Y4Sc2C3 (C2/m)

This crystal was built from Sc2C (R-3m) by replacing 66.7% of the Sc by Zr in an ordered pattern, then replacing Zr by Y.

r2SCAN: meta-GGA DFT (our DFT code), gave the structure
HSE06: hybrid DFT (our DFT code), relaxed for itself
PBEsol: plane-wave DFT (our DFT code), relaxed for itself
PET-MAD-S 1.6: machine-learned potential, relaxed for itself

Computing times, on virtual CPUs of a shared AMD EPYC server
Method | k-points | One run
r2SCAN (our DFT code) | 6×6×6 | 78 s on 1 CPU
r2SCAN (VASP) | 6×6×6 | not given
PBEsol (our DFT code) | 6×6×6 | 51 s on 1 CPU
r2SCAN (our DFT code, second run) | 6×6×6 | 68 s on 1 CPU
HSE06 (our DFT code) | 6×6×6 | 76 s on 6 CPUs
PET-MAD-S 1.6 | n/a | under 1 s on 1 CPU
One run is the wall time to compute the 9-atom cell from scratch, at fixed geometry with those k-points, plus any analysis of its bands, orbitals and charges, which differs between methods.

The formation energy's elemental references include diamond-cubic C. HSE06 tends to make a metal's bands too wide and its moments too large, so a GGA is often nearer to measurement. The density of states is a broadened average over interpolated bands, and can be 20% or more from the value at the Fermi level itself.

Property | r2SCAN | HSE06 | PBEsol | PET-MAD-S 1.6
Formation energy (eV/atom) | −0.503 | −0.464 | −0.370 | −0.491
Volume per atom (Å³) | 21.41 | 21.29 | 20.69 | 21.66
Bulk modulus (GPa) | n/a | 73 | 65 | 47
Density of states at E_F (states/eV per atom) | 0.77 | 0.51 | 0.91 | n/a
Shear modulus (GPa) | n/a | 39 | 28 | 28
Debye temperature from elasticity (K) | n/a | 365 | 311 | 311
Highest phonon at Γ (cm⁻¹) | 490 | 494 | 486 | 474

It has no band gap in r2SCAN, and the states at the Fermi level are mainly Y d and Sc d. It has none in HSE06 either.

At 0 K, r2SCAN finds no imaginary vibration at the zone centre.

data_Y4Sc2C3
_symmetry_space_group_name_H-M 'C2/m'
_symmetry_Int_Tables_number 12
_cell_length_a 6.089
_cell_length_b 10.583
_cell_length_c 6.262
_cell_angle_alpha 90
_cell_angle_beta 107.25
_cell_angle_gamma 90
loop_
_atom_site_label
_atom_site_fract_x
_atom_site_fract_y
_atom_site_fract_z
C1 0 0.1593 0
C2 0 0.5 0
Y1 0.2349 0.3341 0.2294
Sc1 0.2279 0 0.1967